Relaxed structures: CoAg2Cu

In CoAg2Cu, every Ag atom was replaced by Al, Ni, Ru or Pt. Each began in the structure of CoAg2Cu, and the atoms and the lattice relaxed within its symmetry.

CoAg2Cu (P-6m2), spin-polarized, relaxed in PBEsol (Quantum ESPRESSO):
{"group": "P-6m2", "cell": {"a": 2.709, "c": 8.783}, "sites": [["Ag", "2i", "2/3", "1/3", 0.2502], ["Co", "1a", 0, 0, 0], ["Cu", "1d", "1/3", "2/3", 0.5]]}

CoPt2Cu (P-6m2), spin-polarized, relaxed in PBEsol (Quantum ESPRESSO):
{"group": "P-6m2", "cell": {"a": 2.684, "c": 8.479}, "sites": [["Co", "1a", 0, 0, 0], ["Cu", "1d", "1/3", "2/3", 0.5], ["Pt", "2i", "2/3", "1/3", 0.2459]]}

CoNi2Cu (P-6m2), held on the lattice of CoAg2Cu, spin-polarized, relaxed in PBE (VASP):
{"group": "P-6m2", "cell": {"a": 2.759, "c": 8.989}, "sites": [["Co", "1a", 0, 0, 0], ["Cu", "1d", "1/3", "2/3", 0.5], ["Ni", "2i", "2/3", "1/3", 0.2262]]}
